Computed properties of CoAu4Mg3 (I4/mmm)

This crystal was modelled from MnAu4Zn3 (I4/mmm) by replacing Zn by Mg, then replacing Mn by Co.

Method
VASP relaxed the cell in PBEsol, with PBE PAW potentials (Mg, Co, Au), a 500 eV cutoff, Gaussian smearing of 0.1 eV. A copy was also relaxed with the machine-learned potential SevenNet-l3i5, r2SCAN (VASP) and BEEF-vdW (VASP).

Computing times, on virtual CPUs of a shared Intel Xeon server
Method | k-points | One run
PBEsol (VASP) | 8×8×8 | not given
BEEF-vdW (VASP) | 8×8×8 | not given
r2SCAN (VASP) | 8×8×8 | not given
SevenNet-l3i5 | n/a | under 1 s on 1 CPU
PBEsol+DMFT (w2dynamics) | 8×8×8 | 8.2 min on 8 CPUs
One run is the wall time to compute the 8-atom cell from scratch, at fixed geometry with those k-points, plus any analysis of its bands, orbitals and charges, which differs between methods. DMFT's k-points and times are for primitive cells, which can have fewer atoms, and one run covers its bands and all the iterations of its loop.

BEEF-vdW is a GGA with nonlocal correlation for dispersion forces, fitted with surface chemistry in mind. The density of states is a broadened average over interpolated bands, and can be 20% or more from the value at the Fermi level itself. Bulk CoAu4Mg3 was computed with parallel spins. At its relaxed geometry under PBEsol, the lower of two antiparallel starts ends about 15 meV per magnetic atom higher, and no other order was tried.

Structure
The crystal is tetragonal (I4/mmm). Its primitive cell in fractional coordinates:
a, b, c = 4.506, 4.506, 7.147 Å; α, β, γ = 108.38°, 71.62°, 90°
Co 0 0 0
Mg 0.5 0.5 0
Mg 0.2443 0.7557 0.5115
Mg 0.7557 0.2443 0.4885
Au 0.6186 0.8814 0.7628
Au 0.3814 0.1186 0.2372
Au 0.1186 0.3814 0.7628
Au 0.8814 0.6186 0.2372

Properties
Formation energy (eV/atom): PBEsol gives −0.357, SevenNet-l3i5 gives −0.370, r2SCAN gives −0.357, BEEF-vdW gives −0.339
Spin moment per atom (μB): PBEsol gives 0.20, r2SCAN gives 0.24, BEEF-vdW gives 0.21
Volume per atom (Å³): PBEsol gives 16.24, SevenNet-l3i5 gives 17.38, r2SCAN gives 16.54, BEEF-vdW gives 17.47
Density of states at E_F (states/eV per atom): PBEsol gives 0.66, r2SCAN gives 0.75, BEEF-vdW gives 0.61

It has no band gap in PBEsol, and the states at the Fermi level are mainly Co d. Dynamical mean-field theory (PBEsol+DMFT in w2dynamics; U = 7.3 eV and J = 0.88 eV on Co d) describes the paramagnet at 600 K. Such results depend on U and J. The paramagnet is a metal whose quasiparticles are damped, so its mass enhancement is rough. It has a mass enhancement of 4.9 and unscreened d moments of up to 1.7 μB.

Stability
At 0 K, SevenNet-l3i5 finds almost no stiffness against one strain.